Be3Zn5S7Se (P3m1)

This crystal was built from Mg3Zn5S7Se (P3m1; itself made from ZnS by substitution) by replacing Mg by Be.

Our DFT code relaxed the cell in r2SCAN, with our DFT code's soft PAW datasets, plane waves to 500 eV, Gaussian smearing of 0.02 eV. That geometry also served for the hybrid HSE06 (our DFT code).

Computing times, on virtual CPUs of a shared Intel Xeon server
Method | k-points | One run
r2SCAN (our DFT code) | 7×7×1 | 84 s on 1 CPU
HSE06 (our DFT code) | 4×4×1 | 1.7 min on 1 CPU
DD-r2SCANH (VASP) | 4×4×1 | not given
One run is the wall time to compute the 16-atom cell from scratch, at fixed geometry with those k-points, plus any analysis of its bands, orbitals and charges, which differs between methods. One run of DD-r2SCANH (VASP) leaves out the run for its permittivity.

In a related crystal, the mean lattice thermal conductivity at 300 K still moved with a new fit of force constants to other supercells, with denser k-meshes, and a denser mesh of phonons. The formation energy's elemental references include the S8 molecule. For the thermal conductivity, force constants were fitted to randomly displaced supercells, with k-meshes of their own, for the phonons' Boltzmann equation with three-phonon, four-phonon and isotope scattering. The crystal is perfect, ordered and at its 0 K volume, and conduction and scattering by electrons are left out. With r2SCAN or PBEsol, half of about 90 measured crystals came within a fifth and nine in ten within a factor of 2, not counting the softest and most anharmonic, for which no value is given. A random alloy can conduct several times less than an ordered one, and tens of times less if its masses differ widely. A learned potential lacks long-range dipole forces, and is typically 10 to 25% from DFT.

Trigonal, P3m1 (No. 156), with a = 3.698 Å, c = 24.360 Å
Be 1c (2/3, 1/3, 0.1338), 1b (1/3, 2/3, 0.2466), 1b (1/3, 2/3, 0.7496)
S 1a (0, 0, 0.4625), 1c (2/3, 1/3, 0.2204), 1b (1/3, 2/3, 0.3323), 1b (1/3, 2/3, 0.1072), 1c (2/3, 1/3, 0.7237), 1b (1/3, 2/3, 0.8354), 1b (1/3, 2/3, 0.5926)
Zn 1a (0, 0, 0.3674), 1b (1/3, 2/3, 0.0124), 1a (0, 0, 0.8703), 1c (2/3, 1/3, 0.6282), 1b (1/3, 2/3, 0.4977)
Se 1a (0, 0, 0.9699)

At 0 K, r2SCAN finds no imaginary vibration at the zone centre.

Property | Method and value
Band gap (eV) | r2SCAN gives 2.60, HSE06 gives 3.16
Formation energy (eV/atom) | r2SCAN gives −1.007
Volume per atom (Å³) | r2SCAN gives 18.03
Mean lattice thermal conductivity at 300 K (W/(m K)) | r2SCAN gives 12.5

In r2SCAN the gap is direct; the valence edge is mainly Se p; the conduction edge is mainly Zn s and S s.